Relaxed structures: TiSn3S6Se2

In TiSn3S6Se2, one Se atom in 4 (next to 2 Sn and 1 Ti) was replaced by Cl, As or Br. All runs used one cell of 24 atoms, in which the atoms and the lattice relaxed.

Cl substituting for Se (next to 2 Sn and 1 Ti) in TiSn3S6Se2 (Cm), 1 in 4, relaxed in PBEsol (VASP):
24
Lattice="-3.8187 -2.0616 5.9695 0.0687 4.3391 5.9695 -10.6052 6.4409 -0.045" pbc="T T T"
S -3.637 2.209 0.702
S -8.887 5.397 0.75
Ti -5.353 3.251 2.104
S -5.425 1.24 3.602
S -3.602 4.242 3.602
S -10.919 4.287 3.619
S -8.838 7.712 3.619
Se -1.697 1.031 3.76
Se -7.026 4.267 3.84
Sn -3.645 2.214 5.204
S -5.442 3.305 6.732
S -10.783 6.549 6.724
S -3.66 0.193 6.824
S -9.092 3.196 6.766
S -1.859 3.159 6.824
S -7.029 6.594 6.766
Ti -12.395 7.528 8.05
Sn -5.625 1.146 8.123
Sn -3.61 4.463 8.123
Sn -10.881 4.369 8.238
Sn -8.894 7.64 8.238
Cl -3.619 2.198 9.66
Se -8.89 5.399 9.723
Sn -10.849 6.589 11.176

As substituting for Se (next to 2 Sn and 1 Ti) in TiSn3S6Se2 (Cm), 1 in 4, relaxed in PBEsol (VASP):
24
Lattice="-3.7928 -2.1153 6.0198 0.1283 4.3409 6.0198 -10.323 6.2695 -0.0242" pbc="T T T"
S -8.735 5.305 0.834
S -3.414 2.074 0.909
Ti -5.143 3.124 2.146
S -5.422 1.201 3.633
S -10.884 4.121 3.579
S -3.566 4.258 3.633
S -8.675 7.758 3.579
Se -1.632 0.991 3.874
Se -6.866 4.17 3.917
Sn -3.63 2.204 5.188
S -3.57 0.077 6.705
S -1.714 3.132 6.705
S -8.941 3.026 6.81
S -5.305 3.222 6.792
S -10.349 6.285 6.771
S -6.808 6.539 6.81
Ti -12.096 7.346 7.813
Sn -5.336 1.103 8.349
Sn -10.635 4.191 8.34
Sn -3.439 4.227 8.349
Sn -8.622 7.505 8.34
Se -8.713 5.292 9.872
As -3.356 2.038 9.975
Sn -10.676 6.484 11.285

Br substituting for Se (next to 2 Sn and 1 Ti) in TiSn3S6Se2 (Cm), 1 in 4, relaxed in PBEsol (VASP):
24
Lattice="-3.8322 -2.0707 5.9627 0.0705 4.3553 5.9627 -10.654 6.4705 -0.0518" pbc="T T T"
S -3.654 2.219 0.699
S -8.908 5.41 0.741
Ti -5.377 3.266 2.095
S -5.46 1.268 3.593
S -10.953 4.291 3.584
S -3.642 4.261 3.593
S -8.858 7.741 3.584
Se -1.724 1.047 3.746
Se -7.055 4.285 3.826
Sn -3.672 2.23 5.196
S -9.132 3.202 6.742
S -5.469 3.321 6.722
S -10.805 6.562 6.69
S -7.052 6.627 6.742
S -3.678 0.215 6.824
S -1.886 3.164 6.824
Ti -12.417 7.541 7.997
Sn -5.661 1.161 8.118
Sn -3.64 4.488 8.118
Sn -10.911 4.377 8.217
Sn -8.915 7.664 8.217
Se -8.923 5.419 9.698
Br -3.655 2.22 9.828
Sn -10.886 6.612 11.143
